Relaxed structures from a DFT study of Hf on Ti's site in BaTiO3 (P4mm)

They can include metastable forms and reference structures, such as a clean host or a free molecule. Learned potentials proposed many of the starting structures, and made any amorphous part.

A periodic cell (Ba12HfO36Ti11), relaxed in r2SCAN:
60
Lattice="-3.972 -7.944 -4.1134 3.972 -7.944 4.1134 -7.944 3.972 4.1134" pbc="T T T"
Ti -5.986 -5.963 -2.165
O -1.985 -11.923 -1.998
O -3.97 -9.938 -2.011
O -1.984 -8.011 -1.996
O -5.962 -7.949 -1.999
O -7.95 -5.956 -2.01
O -4.038 -5.961 -2.002
O -1.982 -3.905 -1.995
Ba -3.999 -7.97 0.007
Ba -7.932 -3.985 -0.049
Ba -3.993 -3.947 0.001
O -1.999 -13.906 0.104
O -5.954 -9.929 0.121
O -1.981 -9.936 0.113
O -9.93 -5.963 0.106
O -5.964 -5.955 0.112
O -1.984 -5.956 0.093
O -5.946 -1.984 0.108
O -1.982 -1.975 0.122
Ti -5.969 -9.936 2.007
Ti -1.999 -9.94 1.956
Ti -9.934 -5.977 1.954
Ti -5.969 -5.958 1.954
Ti -1.994 -5.959 1.981
Hf -9.936 -1.987 2.031
Ti -5.943 -1.983 1.958
Ti -1.992 -1.984 1.969
O -5.951 -11.927 2.1
O -1.988 -11.91 2.11
O -7.951 -9.931 2.095
O -3.959 -9.927 2.095
O 0.005 -9.917 2.094
O -5.953 -7.933 2.104
O -1.982 -7.934 2.103
O 1.987 -7.933 2.109
O -7.934 -5.968 2.104
O -3.959 -5.96 2.096
O -0.003 -5.961 2.091
O -5.946 -3.972 2.11
O -1.982 -3.98 2.106
O -7.879 -1.988 2.111
O -3.961 -1.99 2.11
O -5.948 0.006 2.106
O -5.956 -9.933 4.124
Ba -7.963 -7.946 4.07
Ba -3.957 -7.937 4.067
Ba -0.009 -7.945 4.089
Ba -7.934 -3.989 4.106
Ba -3.958 -3.961 4.08
Ba -0.011 -3.973 4.088
Ba -7.927 0.022 4.109
Ba -3.975 -0.008 4.085
O -1.984 -5.959 4.206
O -5.954 -5.945 4.218
O -5.954 -1.986 4.225
Ti -1.996 -5.963 6.064
Ti -5.965 -5.944 6.066
Ti -5.961 -1.985 6.068
O -3.962 -5.946 6.21
Ba -3.99 -3.978 8.179

A periodic cell (Ba12HfO36Ti11, charge +2), relaxed in r2SCAN:
60
Lattice="-3.972 -7.944 -4.1134 3.972 -7.944 4.1134 -7.944 3.972 4.1134" pbc="T T T"
O -3.71 -5.946 -2.552
Ti -6.113 -5.96 -2.22
O -1.982 -11.901 -2.026
O -3.953 -9.925 -2.023
O -5.889 -7.894 -2.005
O -7.924 -5.941 -2.035
O -1.913 -8.011 -1.919
O -1.905 -3.911 -1.906
Hf -1.787 -5.967 -1.777
Ba -0.089 -11.803 -0.087
Ba -3.973 -7.981 0.037
Ba -7.915 -3.994 -0.032
Ba -3.969 -3.947 0.027
O -2.04 -13.892 0.058
O -5.944 -9.925 0.051
O -5.88 -5.968 0.078
O -9.914 -5.938 0.085
O -5.911 -1.993 0.106
O -1.994 -1.987 0.128
O -2.022 -9.924 0.177
O -2.034 -5.972 0.168
Ti -6.011 -9.941 1.844
Ti -5.939 -5.954 1.938
Ti -9.923 -5.943 1.939
Ti -2.015 -9.937 2.008
O -7.817 -1.99 2.044
Ti -5.869 -1.982 1.953
Ti -1.96 -1.984 1.958
O -1.928 -11.965 2.133
O -5.954 -11.889 2.132
O 0.014 -9.939 2.108
O -5.952 -7.999 2.132
O 1.986 -7.943 2.093
O -7.904 -5.959 2.055
O -3.966 -5.98 2.137
Ti -1.981 -5.96 2.119
O -0.027 -5.957 2.095
O -5.918 -3.981 2.1
O -1.978 -3.967 2.123
O -3.941 -1.967 2.111
O -5.926 0.029 2.099
O -4.007 -9.949 2.184
O -1.985 -7.954 2.153
Ba 3.892 -8.035 4.033
Ba 0.005 -7.952 4.077
Ba -3.981 -7.941 4.09
Ba -3.997 -3.98 4.078
Ba 0.008 -3.956 4.078
Ba -3.967 0.017 4.073
O -5.955 -5.98 4.236
O -1.99 -5.949 4.189
Ba -7.888 -4.036 4.169
O -5.971 -1.98 4.219
Ba -7.885 0.043 4.173
O -6.592 -9.918 4.563
Ti -6.005 -5.987 6.08
Ti -2.063 -5.965 6.083
Ti -5.951 -1.994 6.071
O -3.929 -5.955 6.189
O -3.974 -1.988 6.16

A periodic cell (Ba26HfO78Ti25), relaxed in r2SCAN:
130
Lattice="11.9159 3.972 0 0 11.9159 -4.1134 3.972 0 12.3402" pbc="T T T"
Ti 1.982 9.904 -2.167
Ti 5.954 9.931 -2.164
Ti 9.92 9.931 -2.165
Ti 9.928 13.903 -2.164
O 1.986 7.932 -2.004
O 5.963 7.943 -2.01
O 3.981 9.917 -2.011
O 7.946 9.925 -2.01
O 11.914 9.93 -2.013
O 1.985 11.847 -1.996
O 5.97 11.91 -2.01
O 9.925 11.913 -2.012
O 7.956 13.898 -2.003
O 11.911 13.889 -2.01
Ba 3.98 3.984 -0.051
Ba 11.9 7.957 -0.052
O 1.983 1.986 0.007
Ba 7.939 3.973 -0.037
Ba 3.973 7.941 -0.033
Ba 7.939 7.946 -0.035
Ba 3.998 11.892 -0.01
Ba 7.945 11.914 -0.028
Ba 11.908 11.911 -0.033
O 5.971 1.986 0.105
O 1.984 5.97 0.106
O 5.959 5.962 0.109
O 9.913 5.959 0.1
O 1.985 9.924 0.119
O 5.96 9.929 0.116
O 9.924 9.932 0.109
O 9.927 13.901 0.117
Ti 5.979 1.984 1.947
Ti 1.98 5.979 1.946
Ti 9.898 5.956 1.943
Hf 1.983 1.985 2.019
Ti 5.949 5.959 1.952
Ti 1.983 9.927 1.957
Ti 5.959 9.924 1.963
Ti 9.924 9.927 1.951
Ti 9.921 13.894 1.962
O 4.041 1.986 2.116
O 1.986 4.042 2.118
O 5.968 3.978 2.103
O 9.916 3.968 2.101
O 3.977 5.973 2.105
O 7.931 5.964 2.111
O 11.843 5.96 2.114
O 5.959 7.949 2.107
O 1.986 7.96 2.116
O 9.915 7.953 2.104
O 3.975 9.937 2.107
O 7.943 9.938 2.11
O 11.909 9.945 2.104
O 5.955 11.917 2.111
O 9.925 11.92 2.109
O 11.916 13.908 2.106
Ba 11.886 3.949 4.101
Ba 3.998 3.996 4.105
Ba 7.939 3.971 4.087
Ba 7.936 7.946 4.085
Ba 3.97 7.95 4.086
Ba 11.886 7.966 4.101
Ba 3.977 11.92 4.09
Ba 7.934 11.92 4.089
Ba 11.911 11.922 4.083
O 1.985 1.986 4.213
O 5.966 1.985 4.241
O 5.956 5.961 4.232
O 9.917 5.958 4.236
O 5.957 9.925 4.224
O 9.928 9.932 4.229
O 13.9 9.938 4.232
O 9.934 13.901 4.221
O 13.901 13.906 4.225
Ti 5.959 1.983 6.085
Ti 5.954 5.964 6.077
Ti 9.917 5.955 6.074
Ti 13.898 5.958 6.095
Ti 5.95 9.929 6.069
Ti 9.922 9.933 6.072
Ti 13.896 9.934 6.068
Ti 9.925 13.901 6.064
Ti 13.893 13.904 6.065
O 3.966 1.988 6.215
O 7.946 1.988 6.227
O 5.956 3.975 6.223
O 9.929 3.973 6.222
O 13.902 3.982 6.217
O 3.971 5.957 6.222
O 7.943 5.96 6.226
O 11.921 5.959 6.213
O 5.957 7.944 6.221
O 9.931 7.946 6.22
O 13.901 7.94 6.215
O 3.971 9.929 6.218
O 7.946 9.928 6.22
O 11.916 9.929 6.218
O 5.956 11.904 6.213
O 9.932 11.916 6.22
O 13.901 11.918 6.221
O 11.919 13.902 6.215
Ba 3.976 3.968 8.203
Ba 7.936 3.965 8.203
Ba 11.911 3.971 8.198
Ba 3.967 7.942 8.195
Ba 7.944 7.943 8.196
Ba 11.911 7.946 8.198
Ba 3.959 11.903 8.178
Ba 7.952 11.904 8.18
Ba 11.915 11.914 8.194
O 5.954 1.985 8.346
O 5.956 5.963 8.332
O 9.93 5.96 8.335
O 13.895 5.959 8.323
O 5.957 9.917 8.332
O 9.932 9.929 8.334
O 13.898 9.928 8.333
O 13.898 13.902 8.333
Ti 5.952 1.983 10.221
Ti 5.953 5.954 10.176
Ti 9.928 5.963 10.176
Ti 13.895 5.958 10.176
O 3.957 1.986 10.321
O 7.957 1.985 10.323
O 5.957 3.983 10.324
O 9.933 3.974 10.33
O 13.899 3.975 10.329
O 7.948 5.959 10.328
O 11.916 5.958 10.323
O 13.898 7.944 10.327

A periodic cell (Ba12HfO36Ti11), relaxed in HSE06:
60
Lattice="-3.972 -7.944 -4.1134 3.972 -7.944 4.1134 -7.944 3.972 4.1134" pbc="T T T"
Ti -5.99 -5.965 -2.184
O -1.98 -11.925 -1.988
O -3.969 -9.946 -2.003
O -1.978 -8.024 -1.976
O -5.97 -7.949 -1.997
O -7.947 -5.955 -2.006
O -4.052 -5.959 -1.99
O -1.975 -3.891 -1.978
Ba -7.945 -3.983 -0.069
Ba -4.021 -7.984 -0.01
Ba -4.004 -3.944 -0.02
O -2.001 -13.901 0.131
O -1.978 -9.939 0.139
O -9.926 -5.971 0.136
O -5.969 -5.95 0.141
O -1.983 -5.957 0.11
O -5.943 -1.981 0.133
O -1.983 -1.975 0.15
O -5.959 -9.932 0.155
Ti -2.001 -9.944 1.933
Ti -9.943 -5.978 1.936
Ti -5.98 -5.959 1.935
Ti -5.946 -1.984 1.936
Ti -1.994 -1.982 1.948
Ti -5.978 -9.939 1.993
Ti -1.998 -5.96 1.953
Hf -9.938 -1.987 2.015
O -5.949 -11.928 2.1
O -1.995 -11.905 2.114
O -7.948 -9.93 2.106
O -3.948 -9.924 2.098
O 0.011 -9.913 2.104
O -5.948 -7.93 2.104
O -1.984 -7.93 2.102
O 1.994 -7.932 2.123
O -7.93 -5.971 2.114
O -3.95 -5.961 2.096
O -0.002 -5.958 2.095
O -5.938 -3.972 2.107
O -1.987 -3.982 2.105
O -7.863 -1.987 2.126
O -3.957 -1.992 2.113
O -5.939 0.008 2.104
Ba -3.971 -7.934 4.043
O -5.955 -9.933 4.12
Ba -7.951 -7.938 4.053
Ba -0.007 -7.942 4.06
Ba -7.912 -4.002 4.102
Ba -3.967 -3.964 4.072
Ba -0.022 -3.966 4.07
Ba -7.917 0.031 4.1
Ba -3.969 -0.009 4.074
O -1.984 -5.963 4.229
O -5.948 -5.942 4.245
O -5.951 -1.982 4.254
Ti -2.002 -5.964 6.04
Ti -5.973 -5.942 6.044
Ti -5.968 -1.988 6.049
O -3.952 -5.945 6.219
Ba -3.982 -3.982 8.165

A periodic cell (Ba12HfO36Ti11, charge +1, net moment 1 μB), relaxed in HSE06:
60
Lattice="-3.972 -7.944 -4.1134 3.972 -7.944 4.1134 -7.944 3.972 4.1134" pbc="T T T"
Ti -5.991 -5.955 -2.191
O -2.034 -11.877 -1.99
O -3.965 -9.948 -1.993
O -2.066 -8.054 -1.983
O -5.919 -7.991 -1.995
O -7.927 -5.977 -2.007
O -4.058 -5.953 -1.99
O -1.981 -3.9 -1.998
Ba -7.934 -3.979 -0.09
Ba -4.015 -7.971 0.033
Ba -4.009 -3.952 -0.032
O -1.998 -13.905 0.129
O -1.969 -9.935 0.148
O -9.898 -5.974 0.121
O -5.957 -5.953 0.148
O -1.977 -5.95 0.114
O -5.95 -1.985 0.13
O -2.003 -1.974 0.13
O -5.966 -9.926 0.163
Ti -2.011 -9.948 1.931
Ti -9.794 -5.994 1.918
Ti -5.919 -5.953 1.935
Ti -5.989 -1.991 1.928
Ti -2.114 -1.982 1.928
Ti -5.991 -9.941 1.994
Ti -1.97 -5.98 1.954
Hf -9.958 -2 2.015
O -5.946 -11.923 2.101
O -1.991 -11.91 2.109
O -7.958 -9.906 2.107
O -3.939 -9.918 2.096
O 0.018 -9.909 2.105
O -5.94 -7.91 2.115
O -1.977 -7.907 2.101
O 1.989 -7.912 2.107
O -7.931 -5.96 2.107
O -0.003 -5.954 2.098
O -3.938 -5.93 2.099
O -5.938 -3.97 2.113
O -1.921 -3.931 2.109
O -7.879 -2.013 2.12
O -3.964 -1.995 2.111
O -5.948 -0.005 2.1
Ba -3.973 -7.931 4.05
O -5.962 -9.94 4.122
Ba -7.954 -7.946 4.059
Ba -0.021 -7.933 4.06
Ba -7.919 -3.997 4.104
Ba -3.965 -3.97 4.09
Ba -0.023 -3.982 4.123
Ba -7.924 0.023 4.069
Ba -3.956 -0.017 4.065
O -1.982 -5.956 4.231
O -5.953 -5.939 4.25
O -5.957 -1.972 4.257
Ti -5.997 -5.955 6.049
Ti -2.017 -5.974 6.045
Ti -5.974 -2.009 6.048
O -3.943 -5.946 6.223
Ba -3.99 -3.981 8.139

A periodic cell (Ba12HfO36Ti11, charge +2), relaxed in HSE06:
60
Lattice="-3.972 -7.944 -4.1134 3.972 -7.944 4.1134 -7.944 3.972 4.1134" pbc="T T T"
O -3.705 -5.946 -2.573
Ti -6.148 -5.96 -2.244
O -1.986 -11.899 -2.016
O -3.95 -9.922 -2.019
O -5.897 -7.883 -2.002
O -7.931 -5.939 -2.028
O -1.901 -8.027 -1.899
O -1.894 -3.893 -1.884
Hf -1.773 -5.967 -1.782
Ba -3.979 -8.007 0.036
Ba -7.909 -4.015 -0.046
Ba -3.974 -3.924 0.025
O -2.067 -13.889 0.075
O -5.943 -9.926 0.074
O -5.869 -5.973 0.109
O -9.912 -5.932 0.115
O -5.902 -1.993 0.128
O -2.019 -9.937 0.208
O -2.05 -5.972 0.179
O -1.986 -1.976 0.16
Ti -6.021 -9.944 1.835
Ti -5.942 -5.955 1.918
Ti -9.92 -5.947 1.917
Ti -5.855 -1.98 1.927
Ti -1.96 -1.981 1.946
Ti -2.03 -9.941 1.992
O -7.793 -1.989 2.045
O -1.932 -11.97 2.141
O -5.951 -11.882 2.128
O 0.022 -9.942 2.112
O -5.937 -8.005 2.127
O 1.983 -7.939 2.103
O -7.891 -5.967 2.066
O -3.958 -5.981 2.139
Ti -1.979 -5.96 2.096
O -0.037 -5.958 2.094
O -5.903 -3.984 2.095
O -1.985 -3.967 2.12
O -3.936 -1.964 2.12
O -5.918 0.036 2.094
O -3.994 -9.954 2.195
O -1.988 -7.952 2.154
Ba -8.028 -7.847 4.006
Ba -0.005 -7.95 4.051
Ba -3.978 -7.919 4.065
Ba -4.008 -3.983 4.071
Ba -0.006 -3.959 4.052
Ba -3.978 0.017 4.074
O -1.994 -5.944 4.201
Ba -7.865 -4.051 4.167
O -5.976 -1.979 4.248
Ba -7.861 0.054 4.176
O -5.954 -5.986 4.268
O -6.632 -9.917 4.577
Ti -2.08 -5.966 6.043
Ti -5.95 -1.997 6.047
Ti -6.015 -5.985 6.066
O -3.916 -5.948 6.201
O -3.975 -1.987 6.154
Ba -4.05 -4.05 8.128

A periodic cell (Ba12HfO36Ti11, charge +2), relaxed in DD-RSH-CAM:
60
Lattice="-3.972 -7.944 -4.1134 3.972 -7.944 4.1134 -7.944 3.972 4.1134" pbc="T T T"
O -3.701 -5.948 -2.556
Ti -6.159 -5.96 -2.246
O -1.981 -11.898 -2.018
O -3.95 -9.921 -2.016
O -5.912 -7.877 -2.009
O -7.939 -5.937 -2.038
O -1.893 -8.032 -1.895
O -1.886 -3.89 -1.881
Hf -1.768 -5.967 -1.774
Ba -7.913 -4.002 -0.052
Ba -3.983 -7.993 0.025
Ba -3.974 -3.939 0.015
O -2.068 -13.89 0.084
O -5.946 -9.924 0.066
O -5.888 -5.97 0.119
O -9.906 -5.932 0.127
O -5.899 -1.995 0.133
O -2.017 -9.936 0.222
O -2.035 -5.973 0.19
O -1.986 -1.975 0.169
Ti -6.02 -9.944 1.817
Ti -5.945 -5.953 1.913
Ti -9.921 -5.944 1.919
Ti -5.861 -1.979 1.922
Ti -1.961 -1.98 1.948
Ti -2.024 -9.943 1.995
O -1.946 -11.975 2.139
O -5.956 -11.879 2.112
O 0.03 -9.942 2.119
O -5.944 -8.009 2.12
O 1.988 -7.935 2.1
O -7.889 -5.974 2.067
O -3.96 -5.982 2.142
Ti -1.982 -5.96 2.088
O -0.037 -5.957 2.095
O -5.902 -3.986 2.094
O -1.981 -3.966 2.118
O -7.783 -1.988 2.06
O -3.94 -1.968 2.107
O -5.917 0.038 2.086
O -3.99 -9.95 2.176
O -1.987 -7.953 2.154
Ba -0.002 -7.955 4.043
Ba -8.032 -7.852 4.019
Ba -0.003 -3.952 4.044
Ba -3.982 -7.932 4.057
Ba -4.007 -3.979 4.059
Ba -3.977 0.012 4.063
O -1.999 -5.948 4.197
Ba -7.865 -4.064 4.17
Ba -7.857 0.07 4.178
O -5.95 -5.987 4.282
O -5.974 -1.98 4.265
O -6.642 -9.919 4.602
Ti -2.078 -5.967 6.031
Ti -6.012 -5.988 6.071
Ti -5.95 -1.996 6.054
O -3.909 -5.943 6.195
O -3.97 -1.988 6.154
Ba -4.049 -4.047 8.14

A periodic cell (Ba12HfO36Ti11), relaxed in DD-RSH-CAM:
60
Lattice="-3.972 -7.944 -4.1134 3.972 -7.944 4.1134 -7.944 3.972 4.1134" pbc="T T T"
Ti -5.992 -5.966 -2.186
O -1.984 -11.926 -1.993
O -3.968 -9.95 -2.005
O -5.969 -7.951 -1.999
O -1.981 -8.03 -1.984
O -7.948 -5.955 -2.005
O -4.057 -5.957 -1.997
O -1.979 -3.886 -1.988
Ba -7.943 -3.986 -0.069
Ba -4.018 -7.982 -0.011
Ba -4.004 -3.947 -0.019
O -2.003 -13.902 0.139
O -1.98 -9.94 0.147
O -9.928 -5.976 0.148
O -1.984 -5.954 0.115
O -5.938 -1.981 0.141
O -5.957 -9.932 0.165
O -5.968 -5.952 0.151
O -1.983 -1.977 0.156
Ti -2.004 -9.944 1.93
Ti -9.943 -5.978 1.938
Ti -5.981 -5.959 1.934
Ti -2 -5.96 1.945
Ti -5.945 -1.985 1.934
Ti -1.995 -1.981 1.942
Ti -5.981 -9.94 1.992
Hf -9.937 -1.99 2.015
O -5.949 -11.929 2.103
O -1.994 -11.903 2.113
O -7.948 -9.931 2.108
O -3.945 -9.923 2.102
O 0.012 -9.913 2.1
O -5.946 -7.928 2.107
O -1.982 -7.927 2.101
O 1.991 -7.931 2.118
O -7.926 -5.972 2.113
O -3.947 -5.96 2.097
O -0.001 -5.956 2.094
O -5.935 -3.972 2.107
O -1.985 -3.982 2.104
O -7.855 -1.984 2.121
O -3.952 -1.993 2.113
O -5.937 0.008 2.104
Ba -7.962 -7.935 4.045
Ba -3.965 -7.931 4.038
O -5.957 -9.931 4.117
Ba -0.005 -7.94 4.06
Ba -7.921 -3.997 4.094
Ba -3.964 -3.963 4.071
Ba -0.022 -3.966 4.072
Ba -7.922 0.029 4.094
Ba -3.965 -0.01 4.073
O -1.983 -5.961 4.238
O -5.951 -5.941 4.253
O -5.949 -1.981 4.265
Ti -2.003 -5.964 6.037
Ti -5.974 -5.942 6.042
Ti -5.969 -1.988 6.05
O -3.95 -5.946 6.218
Ba -3.988 -3.986 8.161

A periodic cell (Ba12HfO36Ti11, charge +1, net moment 1 μB), relaxed in DD-RSH-CAM:
60
Lattice="-3.972 -7.944 -4.1134 3.972 -7.944 4.1134 -7.944 3.972 4.1134" pbc="T T T"
Ti -5.991 -5.962 -2.193
O -2.024 -11.875 -1.989
O -3.965 -9.948 -1.992
O -2.053 -8.067 -1.985
O -5.927 -7.997 -2.001
O -7.927 -5.972 -2.013
O -4.066 -5.959 -1.993
O -1.981 -3.894 -2
Ba -7.93 -3.976 -0.1
Ba -4.018 -7.977 0.03
Ba -4.013 -3.959 -0.048
O -2.002 -13.905 0.135
O -9.887 -5.978 0.132
O -1.98 -5.949 0.123
O -5.949 -1.984 0.136
O -2.016 -1.976 0.14
O -5.969 -9.928 0.173
O -1.964 -9.934 0.152
O -5.954 -5.954 0.161
Ti -2.013 -9.949 1.926
Ti -9.771 -5.997 1.919
Ti -5.911 -5.953 1.939
Ti -5.994 -1.992 1.923
Ti -2.136 -1.985 1.927
Ti -5.992 -9.941 1.992
Ti -1.967 -5.972 1.951
Hf -9.963 -2.006 2.012
O -5.948 -11.921 2.1
O -1.992 -11.91 2.1
O -7.955 -9.911 2.107
O -3.934 -9.916 2.096
O 0.018 -9.907 2.1
O -5.938 -7.909 2.113
O -1.98 -7.9 2.097
O 1.988 -7.907 2.106
O -7.923 -5.962 2.108
O -3.939 -5.936 2.094
O -0.003 -5.948 2.099
O -5.937 -3.97 2.108
O -1.936 -3.926 2.107
O -7.873 -2.005 2.121
O -3.972 -1.996 2.103
O -5.949 -0.005 2.098
Ba -3.976 -7.931 4.047
O -5.96 -9.944 4.114
Ba -7.948 -7.951 4.062
Ba -0.025 -7.924 4.05
Ba -7.915 -3.99 4.108
Ba -3.968 -3.973 4.09
Ba -0.028 -3.979 4.122
Ba -7.924 0.028 4.073
Ba -3.948 -0.018 4.059
O -1.985 -5.955 4.244
O -5.954 -5.935 4.263
O -5.954 -1.969 4.267
Ti -2.017 -5.974 6.047
Ti -5.975 -2.004 6.049
Ti -5.996 -5.954 6.053
O -3.938 -5.947 6.226
Ba -3.993 -3.986 8.137
